Relaxed structures: Ti6NbN7

A uniaxial stress strained Ti6NbN7 along [0001]. Positive strain is tensile. Indices refer to the conventional cell of the ordered crystal (R-3m). On the cubic axes of the simpler crystal in which Ti and Nb aren't told apart, [0001] is of the type <111>. The atoms and the rest of the lattice relaxed, so that the only stress is the imposed one.

Ti6NbN7 (R-3m), -0.75% uniaxial strain along [0001], relaxed in PBE:
{"group": "R-3m", "cell": {"a": 3.022, "c": 51.637}, "sites": [["N", "3b", 0, 0, 0.5], ["N", "6c", 0, 0, 0.0725], ["N", "6c", 0, 0, 0.2137], ["N", "6c", 0, 0, 0.3594], ["Nb", "3a", 0, 0, 0], ["Ti", "6c", 0, 0, 0.1431], ["Ti", "6c", 0, 0, 0.2843], ["Ti", "6c", 0, 0, 0.4295]]}

Ti6NbN7 (R-3m), -1.5% uniaxial strain along [0001], relaxed in PBE:
{"group": "R-3m", "cell": {"a": 3.028, "c": 51.247}, "sites": [["N", "3b", 0, 0, 0.5], ["N", "6c", 0, 0, 0.0725], ["N", "6c", 0, 0, 0.2137], ["N", "6c", 0, 0, 0.3593], ["Nb", "3a", 0, 0, 0], ["Ti", "6c", 0, 0, 0.1431], ["Ti", "6c", 0, 0, 0.2843], ["Ti", "6c", 0, 0, 0.4295]]}

Ti6NbN7 (R-3m), -2.25% uniaxial strain along [0001], relaxed in PBE:
{"group": "R-3m", "cell": {"a": 3.035, "c": 50.857}, "sites": [["N", "3b", 0, 0, 0.5], ["N", "6c", 0, 0, 0.0725], ["N", "6c", 0, 0, 0.2137], ["N", "6c", 0, 0, 0.3593], ["Nb", "3a", 0, 0, 0], ["Ti", "6c", 0, 0, 0.1431], ["Ti", "6c", 0, 0, 0.2844], ["Ti", "6c", 0, 0, 0.4295]]}

Ti6NbN7 (R-3m), -2.25% uniaxial strain along [0001], other dimensions held, relaxed in PBE:
{"group": "R-3m", "cell": {"a": 3.015, "c": 50.857}, "sites": [["N", "3b", 0, 0, 0.5], ["N", "6c", 0, 0, 0.0726], ["N", "6c", 0, 0, 0.2137], ["N", "6c", 0, 0, 0.3594], ["Nb", "3a", 0, 0, 0], ["Ti", "6c", 0, 0, 0.1431], ["Ti", "6c", 0, 0, 0.2843], ["Ti", "6c", 0, 0, 0.4295]]}
